Computed properties of RbNaCdSnCl6 (R3)

RbNaCdSnCl6 was modelled from Rb2CdSnCl6 (R-3) by replacing 50% of the Rb by K in an ordered pattern, then replacing K by Na.

The geometry is from r2SCAN (our DFT code, 500 eV cutoff) under symmetry constraints. Single-point runs followed with the hybrid HSE06 (our DFT code). Values from PBEsol (our DFT code) follow a separate relaxation.

Computing times, on virtual CPUs of a shared AMD EPYC server
Method | k-points | One run
r2SCAN (our DFT code) | 4×4×4 | 58 s on 1 CPU
PBEsol (our DFT code) | 4×4×4 | 31 s on 1 CPU
r2SCAN+rVV10 (our DFT code) | 4×4×4 | 46 s on 1 CPU
HSE06 (our DFT code) | 3×3×3 | 69 s on 1 CPU
DD-r2SCANH (VASP) | 3×3×3 | not given
HSE06+BSE (VASP) | 4×4×4 | not given
One run is the wall time to compute the 10-atom cell from scratch, at fixed geometry with those k-points, plus any analysis of its bands, orbitals and charges, which differs between methods. One run of DD-r2SCANH (VASP) leaves out the run for its permittivity. The time of a method with +BSE in its name includes its semilocal bands and screening, but not the run whose gap it borrows.

data_RbNaCdSnCl6
_symmetry_space_group_name_H-M 'R3'
_symmetry_Int_Tables_number 146
_cell_length_a 7.385
_cell_length_b 7.385
_cell_length_c 18.278
_cell_angle_alpha 90
_cell_angle_beta 90
_cell_angle_gamma 120
loop_
_atom_site_label
_atom_site_fract_x
_atom_site_fract_y
_atom_site_fract_z
Cl1 0.4412 0.0204 0.2419
Cl2 0.2852 0.3089 0.0788
Na1 0 0 0.7961
Rb1 0 0 0.2451
Cd1 0 0 0.003
Sn1 0 0 0.4937

Rb has 3 Cl at 3.19 Å; Na has 6 Cl at 2.88 to 2.91 Å; Cd has 6 Cl at 2.60 to 2.69 Å.

Property | r2SCAN | HSE06 | PBEsol
Band gap (eV) | 2.82 | 3.35 | 2.29
Formation energy (eV/atom) | −1.603 | n/a | −1.423
Volume per atom (Å³) | 28.78 | n/a | 28.16
Bulk modulus (GPa) | n/a | n/a | 27
Harmonic-mean electron mass (m_e) | 0.533 | n/a | 0.507
Harmonic-mean hole mass (m_e) | 1.19 | n/a | 1.05

In r2SCAN the gap is indirect; the valence edge is mainly Cl p and Sn s; the conduction edge is mainly Sn p and Cd s. The hybrid DD-r2SCANH in the program VASP disagrees on the band gap, giving 4.61 eV. Excitons were added by the Bethe-Salpeter equation (HSE06+BSE, in VASP), on r2SCAN bands moved rigidly to the gap of HSE06. In tests, such excitons' binding energies lay 10 to 90% above those of published calculations. The ions are held still. In a polar crystal their screening weakens the real binding, at times severalfold if it is well under 1 eV. The equation's k-mesh and limited bands can put its refractive index 5% off, or 10% near the absorption edge. HSE06's gap is often 1 to 3 eV too narrow in a wide-gap crystal, and about 1 eV in a thin film, which puts the excitons too low by as much, and an index up to 15% too high. In HSE06+BSE, the lowest direct exciton's binding energy is 0.68 eV, the lowest bright exciton's energy is 3.04 eV and the mean refractive index at 589 nm is 2.18. The binding energy counts from the smallest direct gap, and that exciton is bright.

At 0 K, r2SCAN finds a vibration that is very soft or unstable.